Relaxed structures: Sn4S3Se

Hydrostatic pressure was applied to Sn4S3Se. The atoms and the lattice relaxed at each pressure.

Sn4S3Se (Amm2), unstable to distortion according to a learned potential, relaxed in r2SCAN+rVV10 (VASP):
{"group": "Amm2", "cell": {"a": 8.226, "b": 4.115, "c": 11.635}, "sites": [["S", "2b", 0.5, 0, 0.6548], ["S", "4c", 0.2516, 0, 0.3485], ["Se", "2a", 0, 0, 0.6428], ["Sn", "2a", 0, 0, 0.875], ["Sn", "2b", 0.5, 0, 0.8762], ["Sn", "4c", 0.259, 0, 0.1271]]}

Sn4S3Se (Amm2), unstable to distortion according to a learned potential, relaxed in rev-vdW-DF2 (VASP):
{"group": "Amm2", "cell": {"a": 8.301, "b": 4.131, "c": 11.591}, "sites": [["S", "2b", 0.5, 0, 0.6516], ["S", "4c", 0.2514, 0, 0.3518], ["Se", "2a", 0, 0, 0.6387], ["Sn", "2a", 0, 0, 0.8752], ["Sn", "2b", 0.5, 0, 0.8763], ["Sn", "4c", 0.2591, 0, 0.1273]]}

Sn4S3Se (Amm2), at 1.5 GPa, relaxed in r2SCAN+rVV10 (VASP):
{"group": "Amm2", "cell": {"a": 8.15, "b": 4.083, "c": 11.411}, "sites": [["S", "2b", 0.5, 0, 0.6527], ["S", "4c", 0.2518, 0, 0.3501], ["Se", "2a", 0, 0, 0.6416], ["Sn", "2a", 0, 0, 0.8779], ["Sn", "2b", 0.5, 0, 0.8784], ["Sn", "4c", 0.259, 0, 0.1246]]}

Sn4S3Se (Amm2), at 1.5 GPa, relaxed in rev-vdW-DF2 (VASP):
{"group": "Amm2", "cell": {"a": 8.225, "b": 4.095, "c": 11.371}, "sites": [["S", "2b", 0.5, 0, 0.6495], ["S", "4c", 0.2516, 0, 0.3534], ["Se", "2a", 0, 0, 0.6376], ["Sn", "2a", 0, 0, 0.8781], ["Sn", "2b", 0.5, 0, 0.8784], ["Sn", "4c", 0.2591, 0, 0.1248]]}

Sn4S3Se (Amm2), at 3 GPa, relaxed in r2SCAN+rVV10 (VASP):
{"group": "Amm2", "cell": {"a": 8.083, "b": 4.055, "c": 11.251}, "sites": [["S", "2b", 0.5, 0, 0.6511], ["S", "4c", 0.2519, 0, 0.3512], ["Se", "2a", 0, 0, 0.6408], ["Sn", "2a", 0, 0, 0.88], ["Sn", "2b", 0.5, 0, 0.8799], ["Sn", "4c", 0.2589, 0, 0.1229]]}

Sn4S3Se (Amm2), at 3 GPa, relaxed in rev-vdW-DF2 (VASP):
{"group": "Amm2", "cell": {"a": 8.159, "b": 4.065, "c": 11.211}, "sites": [["S", "2b", 0.5, 0, 0.6479], ["S", "4c", 0.2517, 0, 0.3545], ["Se", "2a", 0, 0, 0.6368], ["Sn", "2a", 0, 0, 0.8801], ["Sn", "2b", 0.5, 0, 0.8798], ["Sn", "4c", 0.2591, 0, 0.1232]]}

Sn4S3Se (Amm2), at 6 GPa, relaxed in r2SCAN+rVV10 (VASP):
{"group": "Amm2", "cell": {"a": 7.941, "b": 4.012, "c": 11.033}, "sites": [["S", "2b", 0.5, 0, 0.6486], ["S", "4c", 0.252, 0, 0.353], ["Se", "2a", 0, 0, 0.6398], ["Sn", "2a", 0, 0, 0.883], ["Sn", "2b", 0.5, 0, 0.8817], ["Sn", "4c", 0.2588, 0, 0.1205]]}

Sn4S3Se (Amm2), at 6 GPa, relaxed in rev-vdW-DF2 (VASP):
{"group": "Amm2", "cell": {"a": 8.046, "b": 4.014, "c": 10.976}, "sites": [["S", "2b", 0.5, 0, 0.6456], ["S", "4c", 0.2519, 0, 0.3562], ["Se", "2a", 0, 0, 0.6358], ["Sn", "2a", 0, 0, 0.8827], ["Sn", "2b", 0.5, 0, 0.8816], ["Sn", "4c", 0.2591, 0, 0.1209]]}
